Relaxed structures from a DFT study of SnO2 (P42/mnm) with Ti on 2.08% of the Sn sites (5.7×10²⁰ cm⁻³); periodic array of neutral dopants, at the undoped r2SCAN lattice

They can include metastable forms, forms that only their symmetry keeps from distorting, and reference structures, such as a clean host or a free molecule. Many lattices were held, and may come from another functional.

A doped cell (96 O, 47 Sn and 1 Ti atoms), relaxed in r2SCAN on the undoped crystal's lattice:
144
Lattice="-9.5187 9.5187 0 -9.5187 -9.5187 0 9.5187 0 9.6027" pbc="T T T"
O -8.104 -8.104 0
O -10.986 -6.196 0
O -6.221 -6.221 0
Sn -9.522 -4.755 0
Sn -4.759 -4.759 0
O -12.821 -3.302 0
O -8.065 -3.302 0
O -3.297 -3.297 0
O -15.715 -1.468 0
O -10.973 -1.455 0
O -6.217 -1.454 0
O -1.415 -1.415 0
Sn -14.274 -0.003 0
Sn -9.519 0 0
Sn -4.764 0.003 0
Ti 0 0 0
O -12.821 1.454 0
O -8.064 1.455 0
O -3.323 1.468 0
O -10.973 3.302 0
O -6.217 3.302 0
Sn -9.516 4.755 0
Sn -4.759 4.759 0
O -8.051 6.196 0
O -0.903 0.903 1.517
O -8.616 8.616 1.517
Sn -7.154 -7.154 1.587
O -8.599 -5.688 1.596
O -10.44 -3.83 1.603
O -5.684 -3.835 1.599
Sn -11.897 -2.378 1.603
Sn -7.141 -2.378 1.602
Sn -2.365 -2.365 1.587
O -13.349 -0.921 1.603
O -8.596 -0.923 1.606
O -3.831 -0.92 1.596
O -15.207 0.92 1.596
O -10.442 0.923 1.606
O -5.689 0.921 1.603
Sn -11.897 2.378 1.602
Sn -7.14 2.378 1.603
Sn -2.37 2.37 1.591
O -13.353 3.835 1.599
O -8.598 3.83 1.603
O -3.832 3.832 1.602
O -10.438 5.688 1.596
O -5.687 5.687 1.602
Sn -7.149 7.149 1.591
O -6.22 -6.22 3.19
Sn -9.517 -4.76 3.2
Sn -4.759 -4.759 3.2
O -8.064 -3.303 3.204
O -3.299 -3.299 3.19
O -10.974 -1.455 3.209
O -6.216 -1.455 3.204
O -1.449 -1.449 3.191
Sn -14.279 0.001 3.2
Sn -9.519 0 3.215
Sn -4.759 -0.001 3.2
Sn 0 0 3.164
O -3.292 1.445 3.193
O 1.449 1.449 3.191
O -12.822 1.455 3.204
O -8.064 1.455 3.209
O -10.973 3.303 3.204
O -6.215 3.303 3.204
O -1.445 3.292 3.193
Sn -9.52 4.76 3.2
Sn -4.759 4.759 3.198
O -8.074 6.227 3.193
O -3.303 6.215 3.204
O -6.227 8.074 3.193
O -5.682 -8.593 4.801
Sn -7.138 -7.138 4.795
Sn -2.377 -7.142 4.806
O -8.593 -5.682 4.801
O -3.834 -5.685 4.802
O -5.685 -3.834 4.802
O -0.926 -3.837 4.801
Sn -7.142 -2.377 4.806
Sn -2.38 -2.38 4.795
Sn 2.377 -2.377 4.796
O -8.597 -0.922 4.822
O -3.837 -0.926 4.801
O 0.922 -0.922 4.78
O -10.441 0.922 4.822
O -5.682 0.926 4.802
O -0.922 0.922 4.78
Sn -7.138 2.38 4.807
Sn -2.377 2.377 4.796
O -8.593 3.837 4.802
O -3.834 3.834 4.801
O -5.685 5.685 4.801
O -0.926 5.682 4.802
Sn -2.38 7.138 4.807
O -3.837 8.593 4.802
O -3.292 -8.074 6.41
O -6.215 -6.215 6.399
O -1.445 -6.227 6.41
Sn -4.759 -4.759 6.405
Sn 0.001 -4.76 6.403
O -8.074 -3.292 6.41
O -3.303 -3.303 6.399
O 1.455 -3.303 6.399
O -1.455 -1.455 6.394
O 3.303 -1.455 6.399
O -10.968 -1.449 6.412
O -6.227 -1.445 6.41
Sn -9.519 0 6.439
Sn -4.76 0.001 6.403
Sn 0 0 6.387
Sn 4.76 -0.001 6.403
O -8.069 1.449 6.412
O -3.303 1.455 6.399
O 1.455 1.455 6.394
O -6.22 3.299 6.412
O -1.455 3.303 6.399
Sn -4.759 4.759 6.403
Sn -0.001 4.76 6.403
O -3.299 6.22 6.412
Sn -2.37 -7.149 8.011
O -3.832 -5.687 8.001
O 0.92 -5.688 8.007
O -5.687 -3.832 8.001
O -0.921 -3.83 7.999
O 3.835 -3.835 8.004
Sn -7.149 -2.37 8.011
Sn -2.378 -2.378 8
Sn 2.378 -2.378 8.001
O -3.83 -0.921 7.999
O 0.923 -0.923 7.996
O 5.688 -0.92 8.007
O -5.688 0.92 8.007
O -0.923 0.923 7.996
O 3.83 0.921 7.999
Sn -7.154 2.365 8.015
Sn -2.378 2.378 8.001
Sn 2.378 2.378 8
O -3.835 3.835 8.004
O 0.921 3.83 7.999
O -0.92 5.688 8.007
Sn -2.365 7.154 8.015
O -0.903 -8.616 8.085
O -8.616 -0.903 8.085
